Relaxed structures: MgLaCuZn

In MgLaCuZn, one Mg atom in 8 was replaced by Ca, Ag or Au. All runs used one cell of 32 atoms, in which the atoms and the lattice relaxed.

MgLaCuZn (F-43m), relaxed in r2SCAN+SOC:
{"group": "F-43m", "cell": {"a": 6.961}, "sites": [["Cu", "4d", 0.25, 0.25, 0.75], ["La", "4a", 0, 0, 0], ["Mg", "4b", 0, 0, 0.5], ["Zn", "4c", 0.25, 0.25, 0.25]]}

MgLaCuZn (F-43m), relaxed in HSE06:
{"group": "F-43m", "cell": {"a": 7.015}, "sites": [["Cu", "4d", 0.25, 0.25, 0.75], ["La", "4a", 0, 0, 0], ["Mg", "4b", 0, 0, 0.5], ["Zn", "4c", 0.25, 0.25, 0.25]]}

MgLaCuZn (F-43m), relaxed in HSEsol:
{"group": "F-43m", "cell": {"a": 6.931}, "sites": [["Cu", "4d", 0.25, 0.25, 0.75], ["La", "4a", 0, 0, 0], ["Mg", "4b", 0, 0, 0.5], ["Zn", "4c", 0.25, 0.25, 0.25]]}

Ca substituting for Mg in MgLaCuZn (F-43m), 1 in 8, relaxed in r2SCAN:
{"group": "F-43m", "cell": {"a": 14.003}, "sites": [["Ca", "4d", 0.25, 0.25, 0.75], ["Cu", "16e", 0.1215, 0.1215, 0.6215], ["Cu", "16e", 0.1233, 0.1233, 0.1233], ["La", "4a", 0, 0, 0], ["La", "4b", 0, 0, 0.5], ["La", "24g", 0.0026, 0.25, 0.25], ["Mg", "4c", 0.25, 0.25, 0.25], ["Mg", "24f", 0, 0, 0.25], ["Zn", "16e", 0.1215, 0.1215, 0.8785], ["Zn", "16e", 0.1244, 0.1244, 0.3756]]}

Ca substituting for Mg in MgLaCuZn (F-43m), 1 in 8, relaxed in PBEsol:
{"group": "F-43m", "cell": {"a": 13.838}, "sites": [["Ca", "4d", 0.25, 0.25, 0.75], ["Cu", "16e", 0.1218, 0.1218, 0.6218], ["Cu", "16e", 0.1237, 0.1237, 0.1237], ["La", "4a", 0, 0, 0], ["La", "4b", 0, 0, 0.5], ["La", "24g", 0.0024, 0.25, 0.25], ["Mg", "4c", 0.25, 0.25, 0.25], ["Mg", "24f", 0, 0, 0.25], ["Zn", "16e", 0.1217, 0.1217, 0.8783], ["Zn", "16e", 0.1245, 0.1245, 0.3755]]}

Ca substituting for Mg in MgLaCuZn (F-43m), 1 in 8, relaxed in r2SCAN+SOC:
{"group": "F-43m", "cell": {"a": 14.001}, "sites": [["Ca", "4d", 0.25, 0.25, 0.75], ["Cu", "16e", 0.1215, 0.1215, 0.6215], ["Cu", "16e", 0.1233, 0.1233, 0.1233], ["La", "4a", 0, 0, 0], ["La", "4b", 0, 0, 0.5], ["La", "24g", 0.0026, 0.25, 0.25], ["Mg", "4c", 0.25, 0.25, 0.25], ["Mg", "24f", 0, 0, 0.25], ["Zn", "16e", 0.1215, 0.1215, 0.8785], ["Zn", "16e", 0.1244, 0.1244, 0.3756]]}

Ca substituting for Mg in MgLaCuZn (F-43m), 1 in 8, relaxed in HSE06:
{"group": "F-43m", "cell": {"a": 14.116}, "sites": [["Ca", "4d", 0.25, 0.25, 0.75], ["Cu", "16e", 0.1216, 0.1216, 0.6216], ["Cu", "16e", 0.1232, 0.1232, 0.1232], ["La", "4a", 0, 0, 0], ["La", "4b", 0, 0, 0.5], ["La", "24g", 0.0032, 0.25, 0.25], ["Mg", "4c", 0.25, 0.25, 0.25], ["Mg", "24f", 0, 0, 0.25], ["Zn", "16e", 0.1216, 0.1216, 0.8784], ["Zn", "16e", 0.1243, 0.1243, 0.3757]]}

Ca substituting for Mg in MgLaCuZn (F-43m), 1 in 8, relaxed in HSEsol:
{"group": "F-43m", "cell": {"a": 13.946}, "sites": [["Ca", "4d", 0.25, 0.25, 0.75], ["Cu", "16e", 0.1215, 0.1215, 0.6215], ["Cu", "16e", 0.1233, 0.1233, 0.1233], ["La", "4a", 0, 0, 0], ["La", "4b", 0, 0, 0.5], ["La", "24g", 0.0029, 0.25, 0.25], ["Mg", "4c", 0.25, 0.25, 0.25], ["Mg", "24f", 0, 0, 0.25], ["Zn", "16e", 0.1215, 0.1215, 0.8785], ["Zn", "16e", 0.1244, 0.1244, 0.3756]]}

Ag substituting for Mg in MgLaCuZn (F-43m), 1 in 8, relaxed in r2SCAN:
{"group": "F-43m", "cell": {"a": 13.896}, "sites": [["Ag", "4d", 0.25, 0.25, 0.75], ["Cu", "16e", 0.1236, 0.1236, 0.6236], ["Cu", "16e", 0.126, 0.126, 0.126], ["La", "4a", 0, 0, 0], ["La", "4b", 0, 0, 0.5], ["La", "24g", 0.0012, 0.25, 0.75], ["Mg", "4c", 0.25, 0.25, 0.25], ["Mg", "24f", 0, 0, 0.2501], ["Zn", "16e", 0.1252, 0.1252, 0.8748], ["Zn", "16e", 0.1258, 0.1258, 0.3742]]}

Ag substituting for Mg in MgLaCuZn (F-43m), 1 in 8, relaxed in PBEsol:
{"group": "F-43m", "cell": {"a": 13.729}, "sites": [["Ag", "4d", 0.25, 0.25, 0.75], ["Cu", "16e", 0.1249, 0.1249, 0.6249], ["Cu", "16e", 0.126, 0.126, 0.126], ["La", "4a", 0, 0, 0], ["La", "4b", 0, 0, 0.5], ["La", "24g", 0.0008, 0.25, 0.75], ["Mg", "4c", 0.25, 0.25, 0.25], ["Mg", "24f", 0, 0, 0.25], ["Zn", "16e", 0.1257, 0.1257, 0.3743], ["Zn", "16e", 0.1264, 0.1264, 0.8736]]}

Ag substituting for Mg in MgLaCuZn (F-43m), 1 in 8, relaxed in r2SCAN+SOC:
{"group": "F-43m", "cell": {"a": 13.893}, "sites": [["Ag", "4d", 0.25, 0.25, 0.75], ["Cu", "16e", 0.1238, 0.1238, 0.6238], ["Cu", "16e", 0.1261, 0.1261, 0.1261], ["La", "4a", 0, 0, 0], ["La", "4b", 0, 0, 0.5], ["La", "24g", 0.0011, 0.25, 0.75], ["Mg", "4c", 0.25, 0.25, 0.25], ["Mg", "24f", 0, 0, 0.2501], ["Zn", "16e", 0.1253, 0.1253, 0.8747], ["Zn", "16e", 0.1258, 0.1258, 0.3742]]}

Ag substituting for Mg in MgLaCuZn (F-43m), 1 in 8, relaxed in HSE06:
{"group": "F-43m", "cell": {"a": 14.004}, "sites": [["Ag", "4d", 0.25, 0.25, 0.75], ["Cu", "16e", 0.1241, 0.1241, 0.6241], ["Cu", "16e", 0.1258, 0.1258, 0.1258], ["La", "4a", 0, 0, 0], ["La", "4b", 0, 0, 0.5], ["La", "24g", 0.0005, 0.25, 0.75], ["Mg", "4c", 0.25, 0.25, 0.25], ["Mg", "24f", 0, 0, 0.2501], ["Zn", "16e", 0.1254, 0.1254, 0.8746], ["Zn", "16e", 0.1256, 0.1256, 0.3744]]}

Ag substituting for Mg in MgLaCuZn (F-43m), 1 in 8, relaxed in HSEsol:
{"group": "F-43m", "cell": {"a": 13.83}, "sites": [["Ag", "4d", 0.25, 0.25, 0.75], ["Cu", "16e", 0.125, 0.125, 0.625], ["Cu", "16e", 0.1259, 0.1259, 0.1259], ["La", "4a", 0, 0, 0], ["La", "4b", 0, 0, 0.5], ["La", "24g", 0.0005, 0.25, 0.75], ["Mg", "4c", 0.25, 0.25, 0.25], ["Mg", "24f", 0, 0, 0.25], ["Zn", "16e", 0.1256, 0.1256, 0.3744], ["Zn", "16e", 0.1261, 0.1261, 0.8739]]}

Au substituting for Mg in MgLaCuZn (F-43m), 1 in 8, relaxed in r2SCAN:
{"group": "F-43m", "cell": {"a": 13.879}, "sites": [["Au", "4d", 0.25, 0.25, 0.75], ["Cu", "16e", 0.1238, 0.1238, 0.6238], ["Cu", "16e", 0.1267, 0.1267, 0.1267], ["La", "4a", 0, 0, 0], ["La", "4b", 0, 0, 0.5], ["La", "24g", 0.0024, 0.25, 0.75], ["Mg", "4c", 0.25, 0.25, 0.25], ["Mg", "24f", 0, 0, 0.2501], ["Zn", "16e", 0.1253, 0.1253, 0.8747], ["Zn", "16e", 0.1261, 0.1261, 0.3739]]}

Au substituting for Mg in MgLaCuZn (F-43m), 1 in 8, relaxed in PBEsol:
{"group": "F-43m", "cell": {"a": 13.714}, "sites": [["Au", "4d", 0.25, 0.25, 0.75], ["Cu", "16e", 0.1252, 0.1252, 0.6252], ["Cu", "16e", 0.1266, 0.1266, 0.1266], ["La", "4a", 0, 0, 0], ["La", "4b", 0, 0, 0.5], ["La", "24g", 0.0017, 0.25, 0.75], ["Mg", "4c", 0.25, 0.25, 0.25], ["Mg", "24f", 0, 0, 0.25], ["Zn", "16e", 0.1259, 0.1259, 0.3741], ["Zn", "16e", 0.1266, 0.1266, 0.8734]]}

Au substituting for Mg in MgLaCuZn (F-43m), 1 in 8, relaxed in r2SCAN+SOC:
{"group": "F-43m", "cell": {"a": 13.873}, "sites": [["Au", "4d", 0.25, 0.25, 0.75], ["Cu", "16e", 0.1244, 0.1244, 0.6244], ["Cu", "16e", 0.1268, 0.1268, 0.1268], ["La", "4a", 0, 0, 0], ["La", "4b", 0, 0, 0.5], ["La", "24g", 0.0023, 0.25, 0.75], ["Mg", "4c", 0.25, 0.25, 0.25], ["Mg", "24f", 0, 0, 0.2501], ["Zn", "16e", 0.1258, 0.1258, 0.8742], ["Zn", "16e", 0.1262, 0.1262, 0.3738]]}

Au substituting for Mg in MgLaCuZn (F-43m), 1 in 8, relaxed in HSE06:
{"group": "F-43m", "cell": {"a": 13.981}, "sites": [["Au", "4d", 0.25, 0.25, 0.75], ["Cu", "16e", 0.1248, 0.1248, 0.6248], ["Cu", "16e", 0.1264, 0.1264, 0.1264], ["La", "4a", 0, 0, 0], ["La", "4b", 0, 0, 0.5], ["La", "24g", 0.0018, 0.25, 0.75], ["Mg", "4c", 0.25, 0.25, 0.25], ["Mg", "24f", 0, 0, 0.2501], ["Zn", "16e", 0.1258, 0.1258, 0.3742], ["Zn", "16e", 0.126, 0.126, 0.874]]}

Au substituting for Mg in MgLaCuZn (F-43m), 1 in 8, relaxed in HSEsol:
{"group": "F-43m", "cell": {"a": 13.81}, "sites": [["Au", "4d", 0.25, 0.25, 0.75], ["Cu", "16e", 0.1259, 0.1259, 0.6259], ["Cu", "16e", 0.1265, 0.1265, 0.1265], ["La", "4a", 0, 0, 0], ["La", "4b", 0, 0, 0.5], ["La", "24g", 0.0014, 0.25, 0.75], ["Mg", "4c", 0.25, 0.25, 0.25], ["Mg", "24f", 0, 0, 0.25], ["Zn", "16e", 0.1258, 0.1258, 0.3742], ["Zn", "16e", 0.1269, 0.1269, 0.8731]]}
